Relaxed structures: NiMn

In NiMn, one Ni atom in 16 was replaced by Ag or Pt. All runs used one cell of 32 atoms, in which the atoms and the lattice relaxed.

Ag substituting for Ni in NiMn (Pm-3m), 1 in 16, spin-polarized, relaxed in PBEsol:
{"group": "Fm-3m", "cell": {"a": 11.549}, "sites": [["Ag", "4a", 0, 0, 0], ["Mn", "32f", 0.1244, 0.1244, 0.3756], ["Mn", "32f", 0.1288, 0.1288, 0.1288], ["Ni", "4b", 0, 0, 0.5], ["Ni", "8c", 0.25, 0.25, 0.25], ["Ni", "24d", 0, 0.25, 0.25], ["Ni", "24e", 0, 0, 0.2511]]}

Pt substituting for Ni in NiMn (Pm-3m), 1 in 16, spin-polarized, relaxed in PBEsol:
{"group": "Fm-3m", "cell": {"a": 11.535}, "sites": [["Mn", "32f", 0.1245, 0.1245, 0.3755], ["Mn", "32f", 0.1282, 0.1282, 0.1282], ["Ni", "4b", 0, 0, 0.5], ["Ni", "8c", 0.25, 0.25, 0.25], ["Ni", "24d", 0, 0.25, 0.25], ["Ni", "24e", 0, 0, 0.2496], ["Pt", "4a", 0, 0, 0]]}
